Relaxed structures: PtNiSi2

The amount of Fe in PtNiSi2 was varied, by putting it in place of one Ni atom in cells of 32 and 16 atoms. In each cell the atoms and the lattice relaxed.

Fe substituting for Ni in PtNiSi2 (Pmn21), 12.5% Fe, relaxed in PBE:
32
Lattice="0 5.3838 5.8733 0 -5.3749 5.8652 7.0128 -5.3794 -0.0041" pbc="T T T"
Si 3.506 -3.104 0.493
Pt 1.753 -1.402 1.085
Ni 5.234 -4.048 1.799
Si 0.034 -0.339 2.438
Si 1.753 -2.277 3.438
Si 5.255 -2.26 3.444
Pt 3.502 -4 4.038
Pt 6.988 -3.997 4.042
Ni 3.485 -6.696 4.71
Ni 0.001 -1.347 4.726
Ni 3.505 -1.347 4.726
Ni 0.022 4.062 4.718
Si 5.253 -4.995 5.407
Si 1.753 0.374 5.375
Si 5.266 0.385 5.411
Si 1.753 -4.918 5.47
Si 0.023 -3.129 6.404
Si 3.484 -3.129 6.404
Si 0.001 2.279 6.366
Pt 5.247 -6.759 6.97
Pt 1.753 -1.355 6.974
Pt 5.272 -1.38 6.974
Fe 1.753 -4.046 7.645
Ni 5.286 -4.043 7.668
Ni 1.753 1.334 7.661
Si 7.01 -5.755 8.333
Si 3.472 -5.714 8.303
Si 3.509 -0.376 8.337
Si 1.753 -2.323 9.267
Si 5.264 -2.255 9.313
Pt 3.531 -3.992 9.911
Pt 0.005 1.384 9.912

Fe substituting for Ni in PtNiSi2 (Pmn21), 25% Fe, relaxed in PBE:
16
Lattice="-3.477 5.3674 0.0078 -3.477 -5.3674 -0.0078 3.477 0.0085 5.9131" pbc="T T T"
Si -3.433 -3.123 0.514
Si -3.521 2.244 0.522
Pt -5.215 -1.434 1.096
Pt -1.738 -1.335 1.131
Fe -1.738 -4.047 1.798
Ni -1.738 1.325 1.807
Si -3.523 -0.327 2.463
Si 0.046 -0.327 2.463
Si -1.738 -2.315 3.409
Si -1.738 3.12 3.47
Pt -3.45 1.38 4.091
Pt -0.027 1.38 4.091
Ni -0.023 -1.326 4.743
Ni 0.023 4.041 4.751
Si 1.738 0.371 5.415
Si -1.738 0.438 5.539
